Relaxed structures: SiO2

In SiO2, every O atom was replaced by S or Se. Each began in the structure of SiO2, and the atoms and the lattice relaxed within its symmetry.

SiO2 (P6322), relaxed in N12 (VASP):
{"group": "P6_322", "cell": {"a": 5.143, "c": 8.489}, "sites": [["O", "2c", "1/3", "2/3", 0.25], ["O", "6g", 0, 0.4553, 0], ["Si", "4f", "1/3", "2/3", 0.0626]]}

SiO2 (P6322), relaxed in rev-vdW-DF2 (CP2K):
{"group": "P6_322", "cell": {"a": 4.97, "c": 8.636}, "sites": [["O", "2c", "1/3", "2/3", 0.25], ["O", "6g", 0, 0.3909, 0], ["Si", "4f", "1/3", "2/3", 0.0632]]}

SiS2 (P6322), unstable to distortion according to a learned potential, relaxed in r2SCAN (our DFT code):
{"group": "P6_322", "cell": {"a": 5.939, "c": 11.054}, "sites": [["S", "2c", "1/3", "2/3", 0.25], ["S", "6g", 0, 0.3164, 0], ["Si", "4f", "1/3", "2/3", 0.0595]]}

SiS2 (P6322), unstable to distortion according to a learned potential, relaxed in N12 (VASP):
{"group": "P6_322", "cell": {"a": 5.882, "c": 10.934}, "sites": [["S", "2c", "1/3", "2/3", 0.25], ["S", "6g", 0, 0.3185, 0], ["Si", "4f", "1/3", "2/3", 0.0597]]}

SiS2 (P6322), unstable to distortion according to a learned potential, relaxed in rev-vdW-DF2 (CP2K):
{"group": "P6_322", "cell": {"a": 5.934, "c": 11.103}, "sites": [["S", "2c", "1/3", "2/3", 0.25], ["S", "6g", 0, 0.3106, 0], ["Si", "4f", "1/3", "2/3", 0.0594]]}

SiSe2 (P6322), unstable to distortion according to a learned potential, relaxed in r2SCAN (our DFT code):
{"group": "P6_322", "cell": {"a": 6.306, "c": 11.838}, "sites": [["Se", "2c", "1/3", "2/3", 0.25], ["Se", "6g", 0, 0.3095, 0], ["Si", "4f", "1/3", "2/3", 0.0593]]}

SiSe2 (P6322), unstable to distortion according to a learned potential, relaxed in N12 (VASP):
{"group": "P6_322", "cell": {"a": 6.265, "c": 11.771}, "sites": [["Se", "2c", "1/3", "2/3", 0.25], ["Se", "6g", 0, 0.3095, 0], ["Si", "4f", "1/3", "2/3", 0.0593]]}

SiSe2 (P6322), unstable to distortion according to a learned potential, relaxed in r2SCAN+D3(BJ)-ATM (our DFT code):
{"group": "P6_322", "cell": {"a": 6.276, "c": 11.787}, "sites": [["Se", "2c", "1/3", "2/3", 0.25], ["Se", "6g", 0, 0.3075, 0], ["Si", "4f", "1/3", "2/3", 0.0591]]}

SiSe2 (P6322), unstable to distortion according to a learned potential, relaxed in rev-vdW-DF2 (CP2K):
{"group": "P6_322", "cell": {"a": 6.337, "c": 12.041}, "sites": [["Se", "2c", "1/3", "2/3", 0.25], ["Se", "6g", 0, 0.3036, 0], ["Si", "4f", "1/3", "2/3", 0.0594]]}
